Relaxed structures: InSb3S2Te4

Sheets with different numbers of (001) layers were taken from layered InSb3S2Te4, stacked as in the bulk. Indices refer to the conventional cell of the ordered crystal (P1). Each sheet stands free in vacuum, and its atoms and in-plane lattice relaxed.

InSb3S2Te4 (P1), relaxed in r2SCAN+D3(BJ) (VASP):
10
Lattice="-0.0089 -4.1833 -0.0762 -7.1661 -0.0163 0.0321 2.4356 -0.1656 -10.0296" pbc="T T T"
Te -1.082 -2.192 -10.034
Sb 1.37 -2.238 -8.015
Sb -2.391 -0.322 -8.046
S -3.49 -2.184 -6.734
Te 0.155 -0.156 -6.273
Te -1.325 -2.17 -3.62
S -4.818 -4.057 -3.386
In -2.57 -0.101 -2.051
Sb -5.943 -2.182 -2.042
Te -0.016 -4.125 -0.146

A sheet of InSb3S2Te4 (P1), 1 layer, relaxed in rVV10 (our DFT code):
10
Lattice="4.2505 0.0184 0 0.0316 7.2973 0 0 0 20.4443" pbc="T T F"
Te 4.197 5.047 6.345
S 1.955 1.376 6.966
Sb 2.082 6.256 8.005
Sb 0.108 2.398 8.431
Te 4.207 0.031 10.292
Te 1.998 3.841 10.39
Sb 2.239 1.218 12.296
In 0.203 4.525 12.677
S 4.191 2.25 13.777
Te 2.341 5.997 14.006

A sheet of InSb3S2Te4 (P1), 1 layer, relaxed in r2SCAN+D3(BJ) (VASP):
10
Lattice="4.1564 0.008 0 0.0136 7.1655 0 0 0 20.4443" pbc="T T F"
Te 4.102 4.948 6.438
S 1.949 1.33 7.049
Sb 2.035 6.12 8.112
Sb 0.098 2.35 8.457
Te 4.121 0.027 10.299
Te 2.002 3.746 10.38
Sb 2.172 1.194 12.283
In 0.128 4.465 12.544
S 4.095 2.231 13.702
Te 2.218 5.877 13.92

A sheet of InSb3S2Te4 (P1), 2 layers, relaxed in rVV10 (our DFT code):
20
Lattice="4.2734 0.0022 0 0.0038 7.3377 0 0 0 30.3854" pbc="T T F"
Te 3.998 5.048 6.373
S 1.795 1.337 6.927
Sb 1.888 6.27 8.037
Sb 4.199 2.391 8.346
Te 4.03 0.032 10.293
Te 1.841 3.82 10.298
Sb 2.076 1.244 12.293
In 4.244 4.587 12.51
S 4.009 2.331 13.731
Te 2.119 6.001 13.922
Te 0.095 0.088 16.448
S 2.128 3.726 16.913
Sb 2.244 1.37 18.107
Sb 0.296 4.811 18.357
Te 0.128 2.421 20.327
Te 2.187 6.218 20.32
Sb 2.45 3.66 22.305
In 0.394 7.033 22.581
S 0.113 4.74 23.724
Te 2.536 1.1 23.968

A sheet of InSb3S2Te4 (P1), 2 layers, relaxed in r2SCAN+D3(BJ) (VASP):
20
Lattice="4.167 -0.0017 0 -0.0029 7.1619 0 0 0 30.3854" pbc="T T F"
Te 3.925 4.874 6.407
S 1.792 1.264 6.965
Sb 1.862 6.065 8.089
Sb 4.094 2.303 8.34
Te 1.846 3.674 10.271
Te 3.954 7.144 10.252
Sb 2.014 1.166 12.234
In 4.11 4.459 12.39
S 3.932 2.237 13.616
Te 2.041 5.815 13.827
Te 0.098 0.092 16.569
S 2.11 3.645 17.031
Sb 2.197 1.331 18.267
Sb 0.266 4.74 18.39
Te 2.173 6.068 20.341
Te 0.117 2.386 20.382
Sb 2.34 3.621 22.344
In 0.289 6.99 22.452
S 0.1 4.728 23.665
Te 2.379 1.116 23.948
